Computed properties of MoWCo4 (P-6m2)

MoWCo4 was derived from TaWCo4 (P-6m2; itself made from TaCo2 by substitution) by replacing Ta by Mo.

How was it computed?
The geometry is from r2SCAN (VASP, 450 eV cutoff) under symmetry constraints. Values from PBEsol (VASP) and the machine-learned potential PET-OMat-S follow a separate relaxation.

Computing times, on virtual CPUs of a shared Intel Xeon server
Method | k-points | One run
r2SCAN (VASP) | 8×8×4 | not given
r2SCAN (GPAW) | 8×8×4 | 4.4 min on 8 CPUs
PBEsol (VASP) | 8×8×4 | not given
rSCAN (GPAW) | 8×8×4 | 4.6 min on 8 CPUs
PET-OMat-S | n/a | under 1 s on 1 CPU
One run is the wall time to compute the 12-atom cell from scratch, at fixed geometry with those k-points, plus any analysis of its bands, orbitals and charges, which differs between methods.

The properties listed below are for a state with no moment on Co. The density of states is a broadened average over interpolated bands, and can be 20% or more from the value at the Fermi level itself. The k-mesh alone can make changes of about 3% in the density of states, so its trend here is hardly resolved. A review of the runs doubts the formation energy from r2SCAN (VASP), as a missing or small moment may come from starting with too little spin, or none. A review of the runs doubts the density of states, as the average over energy may be far from the value at the Fermi level itself, and can even change the other way.

Where are the atoms?
data_MoWCo4
_symmetry_space_group_name_H-M 'P-6m2'
_symmetry_Int_Tables_number 187
_cell_length_a 4.63
_cell_length_b 4.63
_cell_length_c 7.56
_cell_angle_alpha 90
_cell_angle_beta 90
_cell_angle_gamma 120
loop_
_atom_site_label
_atom_site_fract_x
_atom_site_fract_y
_atom_site_fract_z
Co1 0.1683 0.3366 0.5
Co2 0.337 0.1685 0
Co3 0 0 0.2501
Mo1 0.3333 0.6667 0.1809
W1 0.6667 0.3333 0.3176

What does the calculation predict?
Property | Method and value
Formation energy (eV/atom) | r2SCAN gives 0.185, PBEsol gives −0.040, PET-OMat-S gives 0.018
Volume per atom (Å³) | r2SCAN gives 11.70, PBEsol gives 11.56, PET-OMat-S gives 12.01
Bulk modulus (GPa) | PET-OMat-S gives 212
Density of states within 0.4 eV of E_F (states/eV per atom) | r2SCAN gives 1.41, PBEsol gives 1.49

It has no band gap in r2SCAN, and the states at the Fermi level are mainly Co d. The force field EAM disagrees on the volume per atom, giving 12.88 Å³.

What is known of its stability?
At 0 K, PET-OMat-S finds it unstable, with imaginary vibration at the zone centre (down to 36i cm⁻¹). In r2SCAN it is unstable against its elements.